Relaxed structures: Ni2GeSi

Biaxial strain was applied to Ni2GeSi in the (001) plane. Positive strain is tensile. The atoms and the rest of the lattice relaxed, so that the only stress is the imposed one.

Ni2GeSi (P21), -0.5% biaxial strain in the (001) plane, relaxed in PBEsol (VASP):
{"group": "P2_1", "cell": {"a": 4.558, "b": 4.504, "c": 4.636, "beta": 91.38}, "sites": [["Ge", "2a", 0.3479, 0.653, 0.9059], ["Ni", "2a", 0.1313, 0.1462, 0.8908], ["Ni", "2a", 0.3485, 0.8573, 0.409], ["Si", "2a", 0.1523, 0.3436, 0.4138]]}

Ni2GeSi (P21), -0.5% biaxial strain in the (001) plane, relaxed in r2SCAN (VASP):
{"group": "P2_1", "cell": {"a": 4.562, "b": 4.495, "c": 4.654, "beta": 91.5}, "sites": [["Ge", "2a", 0.3479, 0.652, 0.9051], ["Ni", "2a", 0.1292, 0.144, 0.891], ["Ni", "2a", 0.3497, 0.8596, 0.4093], ["Si", "2a", 0.1507, 0.3444, 0.4164]]}

Ni2GeSi (P21), +0.5% biaxial strain in the (001) plane, relaxed in PBEsol (VASP):
{"group": "P2_1", "cell": {"a": 4.568, "b": 4.55, "c": 4.604, "beta": 91.26}, "sites": [["Ge", "2a", 0.0942, 0.8484, 0.6545], ["Ni", "2a", 0.1088, 0.3562, 0.865], ["Ni", "2a", 0.4068, 0.1397, 0.3456], ["Si", "2a", 0.4122, 0.6557, 0.1541]]}

Ni2GeSi (P21), +0.5% biaxial strain in the (001) plane, relaxed in r2SCAN (VASP):
{"group": "P2_1", "cell": {"a": 4.583, "b": 4.54, "c": 4.608, "beta": 91.33}, "sites": [["Ge", "2a", 0.0951, 0.8488, 0.6548], ["Ni", "2a", 0.1094, 0.3575, 0.8671], ["Ni", "2a", 0.406, 0.1383, 0.3473], ["Si", "2a", 0.414, 0.6554, 0.1527]]}

Ni2GeSi (P21), +1% biaxial strain in the (001) plane, relaxed in PBEsol (VASP):
{"group": "P2_1", "cell": {"a": 4.537, "b": 4.572, "c": 4.627, "beta": 91.27}, "sites": [["Ge", "2a", 0.0945, 0.8491, 0.6557], ["Ni", "2a", 0.1088, 0.3574, 0.8633], ["Ni", "2a", 0.4054, 0.1381, 0.3436], ["Si", "2a", 0.4115, 0.6554, 0.1552]]}

Ni2GeSi (P21), +1% biaxial strain in the (001) plane, relaxed in r2SCAN (VASP):
{"group": "P2_1", "cell": {"a": 4.549, "b": 4.563, "c": 4.631, "beta": 91.25}, "sites": [["Ge", "2a", 0.0957, 0.8494, 0.6564], ["Ni", "2a", 0.11, 0.3584, 0.8648], ["Ni", "2a", 0.4041, 0.1371, 0.3453], ["Si", "2a", 0.4126, 0.6552, 0.1538]]}

Ni2GeSi (P21), +1% biaxial strain in the (001) plane, other dimensions held, relaxed in PBEsol (VASP):
{"group": "P2_1", "cell": {"a": 4.601, "b": 4.572, "c": 4.627, "beta": 91.33}, "sites": [["Ge", "2a", 0.0939, 0.8482, 0.6545], ["Ni", "2a", 0.11, 0.3571, 0.8667], ["Ni", "2a", 0.4071, 0.1388, 0.3459], ["Si", "2a", 0.4132, 0.6559, 0.1543]]}

Ni2GeSi (P21), +1% biaxial strain in the (001) plane, other dimensions held, relaxed in r2SCAN (VASP):
{"group": "P2_1", "cell": {"a": 4.618, "b": 4.563, "c": 4.631, "beta": 91.4}, "sites": [["Ge", "2a", 0.0947, 0.8487, 0.6548], ["Ni", "2a", 0.1107, 0.3587, 0.869], ["Ni", "2a", 0.4066, 0.1371, 0.3479], ["Si", "2a", 0.4154, 0.6556, 0.1528]]}
